Relaxed structures: BaCuO4

In BaCuO4, every Cu atom was replaced by Ag or Au. Each began in the structure of BaCuO4, and the atoms and the lattice relaxed within its symmetry.

BaAuO4 (P-1), relaxed in PBEsol (doubtful: it relaxed to a cell whose proportions differ from the given one's by over 8%):
{"group": "P-1", "cell": {"a": 4.844, "b": 5.957, "c": 6.727, "alpha": 79.23, "beta": 87.62, "gamma": 85.86}, "sites": [["Au", "2i", 0.1994, 0.3988, 0.6656], ["Ba", "2i", 0.2246, 0.0678, 0.2162], ["O", "2i", 0.0765, 0.7107, 0.5021], ["O", "2i", 0.2672, 0.09, 0.8233], ["O", "2i", 0.3098, 0.5937, 0.0996], ["O", "2i", 0.4899, 0.537, 0.8075]]}

BaAuO4 (P-1), relaxed in r2SCAN:
{"group": "P-1", "cell": {"a": 4.839, "b": 6.163, "c": 6.568, "alpha": 78.08, "beta": 87.49, "gamma": 87.68}, "sites": [["Au", "2i", 0.2019, 0.3919, 0.6617], ["Ba", "2i", 0.2323, 0.0798, 0.2163], ["O", "2i", 0.0877, 0.7037, 0.5064], ["O", "2i", 0.2649, 0.0844, 0.808], ["O", "2i", 0.3243, 0.6285, 0.0719], ["O", "2i", 0.4841, 0.4906, 0.1959]]}

BaAuO4 (P-1), held on the lattice of BaCuO4, relaxed in HSE06:
{"group": "P-1", "cell": {"a": 4.726, "b": 6.084, "c": 6.211, "alpha": 102.99, "beta": 90.04, "gamma": 91.05}, "sites": [["Au", "2i", 0.2111, 0.6129, 0.661], ["Ba", "2i", 0.2313, 0.9138, 0.2217], ["O", "2i", 0.0997, 0.2957, 0.5079], ["O", "2i", 0.2739, 0.9254, 0.8008], ["O", "2i", 0.3216, 0.3613, 0.0388], ["O", "2i", 0.4577, 0.498, 0.193]]}

BaAuO4 (P-1), held on the lattice of BaCuO4, relaxed in PBEsol:
{"group": "P-1", "cell": {"a": 4.734, "b": 6.043, "c": 6.084, "alpha": 76.99, "beta": 89.19, "gamma": 89.07}, "sites": [["Au", "2i", 0.2137, 0.3854, 0.6586], ["Ba", "2i", 0.2315, 0.0888, 0.2207], ["O", "2i", 0.1032, 0.7068, 0.5097], ["O", "2i", 0.2753, 0.0673, 0.7949], ["O", "2i", 0.3184, 0.6433, 0.0406], ["O", "2i", 0.4527, 0.5038, 0.1999]]}

BaAuO4 (P-1), held on the lattice of BaCuO4, relaxed in r2SCAN:
{"group": "P-1", "cell": {"a": 4.738, "b": 6.075, "c": 6.122, "alpha": 76.77, "beta": 89.53, "gamma": 89.6}, "sites": [["Au", "2i", 0.2137, 0.6583, 0.3844], ["Ba", "2i", 0.2319, 0.2224, 0.0913], ["O", "2i", 0.1065, 0.5108, 0.7041], ["O", "2i", 0.2761, 0.7907, 0.0692], ["O", "2i", 0.3177, 0.036, 0.6434], ["O", "2i", 0.4487, 0.1995, 0.5071]]}
